Relaxed structures: TiNbAlC

Films of TiNbAlC with (10-10) faces were cut to different thicknesses. Each has the bulk's composition, and bare surfaces. The in-plane lattice was held at the bulk's, and all atoms relaxed.

The (10-10) surface of TiNbAlC (P-3m1), 5.3 Å film, relaxed in PBEsol (Quantum ESPRESSO):
16
Lattice="3.0623 0 0 0 13.7665 0 0 0 17.4215" pbc="T T F"
Al 0 9.943 5.818
Ti 0 1.837 7.211
Nb 0 4.926 7.172
C 1.531 0.496 7.433
C 1.531 6.347 7.389
Nb 0 7.81 7.801
Ti 0 12.857 7.872
Al 1.531 10.338 8.038
Al 0 3.428 9.383
Ti 1.531 0.91 9.55
Nb 1.531 5.957 9.62
C 0 7.42 10.033
C 0 13.271 9.988
Nb 1.531 8.841 10.249
Ti 1.531 11.929 10.21
Al 1.531 3.823 11.603

The (10-10) surface of TiNbAlC (P-3m1), 8.0 Å film, relaxed in PBEsol (Quantum ESPRESSO):
24
Lattice="3.0623 0 0 0 13.7665 0 0 0 20.0745" pbc="T T F"
Al 0 10.331 6.604
Ti 0 1.605 6.821
Nb 0 5.172 6.781
C 1.531 6.546 7.25
C 1.531 0.367 7.335
Nb 0 7.845 8.048
Ti 0 12.857 8.115
Al 0 3.381 8.781
Al 1.531 10.335 8.907
Ti 1.531 1.198 9.328
Nb 1.531 5.597 9.308
C 0 0 10.037
C 0 6.883 10.037
Ti 1.531 12.569 10.747
Nb 1.531 8.169 10.767
Al 1.531 3.431 11.167
Al 0 10.386 11.293
Ti 0 0.91 11.96
Nb 0 5.921 12.026
C 1.531 13.399 12.739
C 1.531 7.22 12.825
Nb 0 8.595 13.294
Ti 0 12.161 13.254
Al 0 3.436 13.471

The (10-10) surface of TiNbAlC (P-3m1), 10.6 Å film, relaxed in PBEsol (Quantum ESPRESSO):
32
Lattice="3.0623 0 0 0 13.7665 0 0 0 22.7274" pbc="T T F"
Ti 0 1.448 6.744
Nb 0 5.306 6.691
Al 0 10.34 6.749
C 1.531 6.645 7.223
C 1.531 0.251 7.317
Nb 0 7.892 8.093
Ti 0 12.792 8.176
Al 0 3.37 8.6
Al 1.531 10.347 9.096
Nb 1.531 5.584 9.219
Ti 1.531 1.192 9.258
C 0 0.008 10.046
C 0 6.859 10.024
Nb 1.531 8.091 10.86
Ti 1.531 12.641 10.879
Al 1.531 3.399 11.059
Al 0 10.368 11.668
Ti 0 1.125 11.849
Nb 0 5.676 11.867
C 1.531 6.908 12.704
C 1.531 13.758 12.681
Nb 0 8.182 13.509
Ti 0 12.574 13.469
Al 0 3.419 13.631
Al 1.531 10.396 14.128
Ti 1.531 0.974 14.551
Nb 1.531 5.874 14.635
C 0 13.515 15.41
C 0 7.122 15.505
Al 1.531 3.426 15.979
Nb 1.531 8.46 16.036
Ti 1.531 12.319 15.983

The (10-10) surface of TiNbAlC (P-3m1), 13.3 Å film, relaxed in PBEsol (Quantum ESPRESSO):
40
Lattice="3.0623 0 0 0 13.7665 0 0 0 25.3803" pbc="T T F"
Nb 0 5.326 6.686
Ti 0 1.412 6.753
Al 0 10.35 6.765
C 1.531 6.662 7.221
C 1.531 0.213 7.316
Nb 0 7.905 8.1
Ti 0 12.766 8.197
Al 0 3.369 8.575
Al 1.531 10.342 9.129
Ti 1.531 1.172 9.243
Nb 1.531 5.597 9.212
C 0 6.879 10.017
C 0 13.758 10.057
Nb 1.531 8.097 10.885
Ti 1.531 12.635 10.9
Al 1.531 3.386 11.029
Ti 0 1.134 11.831
Nb 0 5.644 11.827
Al 0 10.367 11.764
C 1.531 0 12.69
C 1.531 6.883 12.69
Ti 0 12.632 13.549
Al 0 3.399 13.616
Nb 0 8.122 13.553
Al 1.531 10.38 14.351
Ti 1.531 1.132 14.481
Nb 1.531 5.669 14.495
C 0 0.009 15.324
C 0 6.888 15.363
Ti 1.531 12.594 16.138
Nb 1.531 8.17 16.168
Al 1.531 3.425 16.251
Al 0 10.398 16.805
Ti 0 1.001 17.184
Nb 0 5.861 17.281
C 1.531 13.554 18.064
C 1.531 7.104 18.16
Al 0 3.417 18.615
Ti 0 12.355 18.627
Nb 0 8.44 18.695
